Relaxed structures: Cu2MnSiS4

In Cu2MnSiS4, one Si atom in 5 was replaced by Al, Ga or In. All runs used one cell of 40 atoms, in which the atoms and the lattice relaxed.

Al substituting for Si in Cu2MnSiS4 (I-42m), 1 in 5, spin-polarized, relaxed in r2SCAN:
{"group": "I-4", "cell": {"a": 11.962, "c": 10.319}, "sites": [["Al", "2b", 0, 0, 0.5], ["Cu", "2c", 0, 0.5, 0.25], ["Cu", "2d", 0, 0.5, 0.75], ["Cu", "8g", 0.099, 0.202, 0.7514], ["Cu", "8g", 0.1015, 0.2004, 0.2473], ["Mn", "2a", 0, 0, 0], ["Mn", "8g", 0.0989, 0.7006, 0.5016], ["S", "8g", 0.0358, 0.3471, 0.8776], ["S", "8g", 0.0482, 0.8566, 0.6302], ["S", "8g", 0.0552, 0.8365, 0.1248], ["S", "8g", 0.0629, 0.3538, 0.3737], ["S", "8g", 0.2384, 0.7441, 0.8771], ["Si", "8g", 0.1011, 0.6994, 0.0011]]}

Al substituting for Si in Cu2MnSiS4 (I-42m), 1 in 5, spin-polarized, relaxed in PBEsol:
{"group": "I-4", "cell": {"a": 11.816, "c": 10.214}, "sites": [["Al", "2b", 0, 0, 0.5], ["Cu", "2c", 0, 0.5, 0.25], ["Cu", "2d", 0, 0.5, 0.75], ["Cu", "8g", 0.0992, 0.2023, 0.7515], ["Cu", "8g", 0.1013, 0.2007, 0.2468], ["Mn", "2a", 0, 0, 0], ["Mn", "8g", 0.0988, 0.7001, 0.5008], ["S", "8g", 0.0386, 0.348, 0.8774], ["S", "8g", 0.0493, 0.8537, 0.6302], ["S", "8g", 0.0544, 0.8394, 0.1257], ["S", "8g", 0.0603, 0.3528, 0.3733], ["S", "8g", 0.2413, 0.745, 0.8768], ["Si", "8g", 0.1012, 0.6996, 0.0012]]}

Ga substituting for Si in Cu2MnSiS4 (I-42m), 1 in 5, spin-polarized, relaxed in r2SCAN:
{"group": "I-4", "cell": {"a": 11.964, "c": 10.327}, "sites": [["Cu", "2c", 0, 0.5, 0.25], ["Cu", "2d", 0, 0.5, 0.75], ["Cu", "8g", 0.0987, 0.2022, 0.7518], ["Cu", "8g", 0.1018, 0.2007, 0.2465], ["Ga", "2b", 0, 0, 0.5], ["Mn", "2a", 0, 0, 0], ["Mn", "8g", 0.0988, 0.7004, 0.5019], ["S", "8g", 0.0356, 0.3473, 0.8779], ["S", "8g", 0.0488, 0.8555, 0.632], ["S", "8g", 0.0553, 0.8363, 0.1247], ["S", "8g", 0.0627, 0.3536, 0.3737], ["S", "8g", 0.2388, 0.7437, 0.8773], ["Si", "8g", 0.1014, 0.6992, 0.0012]]}

Ga substituting for Si in Cu2MnSiS4 (I-42m), 1 in 5, spin-polarized, relaxed in PBEsol:
{"group": "I-4", "cell": {"a": 11.817, "c": 10.222}, "sites": [["Cu", "2c", 0, 0.5, 0.25], ["Cu", "2d", 0, 0.5, 0.75], ["Cu", "8g", 0.0987, 0.2025, 0.752], ["Cu", "8g", 0.1017, 0.2011, 0.246], ["Ga", "2b", 0, 0, 0.5], ["Mn", "2a", 0, 0, 0], ["Mn", "8g", 0.0988, 0.6998, 0.5013], ["S", "8g", 0.0382, 0.3481, 0.8775], ["S", "8g", 0.05, 0.8527, 0.6318], ["S", "8g", 0.0545, 0.8392, 0.1256], ["S", "8g", 0.0601, 0.3526, 0.3732], ["S", "8g", 0.2418, 0.7445, 0.877], ["Si", "8g", 0.1015, 0.6995, 0.0014]]}

In substituting for Si in Cu2MnSiS4 (I-42m), 1 in 5, spin-polarized, relaxed in r2SCAN:
{"group": "I-4", "cell": {"a": 11.997, "c": 10.406}, "sites": [["Cu", "2c", 0, 0.5, 0.25], ["Cu", "2d", 0, 0.5, 0.75], ["Cu", "8g", 0.0995, 0.2045, 0.7561], ["Cu", "8g", 0.1027, 0.2037, 0.2406], ["In", "2b", 0, 0, 0.5], ["Mn", "2a", 0, 0, 0], ["Mn", "8g", 0.0984, 0.6974, 0.5017], ["S", "8g", 0.0333, 0.3488, 0.88], ["S", "8g", 0.053, 0.8455, 0.6417], ["S", "8g", 0.0561, 0.8359, 0.1237], ["S", "8g", 0.0626, 0.353, 0.3722], ["S", "8g", 0.2411, 0.7414, 0.8796], ["Si", "8g", 0.1031, 0.6984, 0.0023]]}

In substituting for Si in Cu2MnSiS4 (I-42m), 1 in 5, spin-polarized, relaxed in PBEsol:
{"group": "I-4", "cell": {"a": 11.849, "c": 10.292}, "sites": [["Cu", "2c", 0, 0.5, 0.25], ["Cu", "2d", 0, 0.5, 0.75], ["Cu", "8g", 0.0992, 0.2045, 0.7565], ["Cu", "8g", 0.1026, 0.2041, 0.2399], ["In", "2b", 0, 0, 0.5], ["Mn", "2a", 0, 0, 0], ["Mn", "8g", 0.0985, 0.697, 0.5005], ["S", "8g", 0.036, 0.3497, 0.8797], ["S", "8g", 0.0544, 0.8425, 0.6413], ["S", "8g", 0.0552, 0.8389, 0.1246], ["S", "8g", 0.06, 0.352, 0.3715], ["S", "8g", 0.2418, 0.256, 0.6211], ["Si", "8g", 0.1032, 0.6986, 0.0024]]}

In substituting for Si in Cu2MnSiS4 (I-42m), 1 in 5, spin-polarized, relaxed in r2SCAN+rVV10:
{"group": "I-4", "cell": {"a": 11.953, "c": 10.35}, "sites": [["Cu", "2c", 0, 0.5, 0.25], ["Cu", "2d", 0, 0.5, 0.75], ["Cu", "8g", 0.0996, 0.2046, 0.7564], ["Cu", "8g", 0.1025, 0.2039, 0.2401], ["In", "2b", 0, 0, 0.5], ["Mn", "2a", 0, 0, 0], ["Mn", "8g", 0.0983, 0.6974, 0.5014], ["S", "8g", 0.0336, 0.349, 0.8798], ["S", "8g", 0.0532, 0.8453, 0.6421], ["S", "8g", 0.056, 0.8363, 0.124], ["S", "8g", 0.0623, 0.3528, 0.3717], ["S", "8g", 0.2413, 0.2584, 0.6208], ["Si", "8g", 0.1032, 0.6984, 0.0023]]}
